Relaxed structures: AgAlTe2

In AgAlTe2, every Al atom was replaced by Ga or In. Each began in the structure of AgAlTe2, and the atoms and the lattice relaxed within its symmetry.

AgGaTe2 (R3m), relaxed in PBE (VASP):
{"group": "R3m", "cell": {"a": 4.53, "c": 21.794}, "sites": [["Ag", "3a", 0, 0, 0.5065], ["Ga", "3a", 0, 0, 0.9933], ["Te", "3a", 0, 0, 0.3756], ["Te", "3a", 0, 0, 0.8745]]}

AgGaTe2 (R3m), held on the lattice of AgAlTe2, relaxed in PBE (VASP):
{"group": "R3m", "cell": {"a": 4.512, "c": 21.842}, "sites": [["Ag", "3a", 0, 0, 0.5061], ["Ga", "3a", 0, 0, 0.9933], ["Te", "3a", 0, 0, 0.3758], ["Te", "3a", 0, 0, 0.8748]]}
